Relaxed structures: LaSb

Biaxial strain was applied to LaSb in the (001) plane. Positive strain is tensile. The atoms and the rest of the lattice relaxed, so that the only stress is the imposed one.

LaSb (Fm-3m), -2% biaxial strain in the (001) plane, relaxed in PBE (VASP):
{"group": "I4/mmm", "cell": {"a": 4.536, "c": 6.577}, "sites": [["La", "2a", 0, 0, 0], ["Sb", "2b", 0, 0, 0.5]]}

LaSb (Fm-3m), -1% biaxial strain in the (001) plane, relaxed in PBE (VASP):
{"group": "I4/mmm", "cell": {"a": 4.582, "c": 6.561}, "sites": [["La", "2a", 0, 0, 0], ["Sb", "2b", 0, 0, 0.5]]}

LaSb (Fm-3m), +2% biaxial strain in the (001) plane, relaxed in PBE (VASP):
{"group": "I4/mmm", "cell": {"a": 4.721, "c": 6.515}, "sites": [["La", "2a", 0, 0, 0], ["Sb", "2b", 0, 0, 0.5]]}

LaSb (Fm-3m), +2% biaxial strain in the (001) plane, other dimensions held, relaxed in PBE (VASP):
{"group": "I4/mmm", "cell": {"a": 4.721, "c": 6.546}, "sites": [["La", "2a", 0, 0, 0], ["Sb", "2b", 0, 0, 0.5]]}
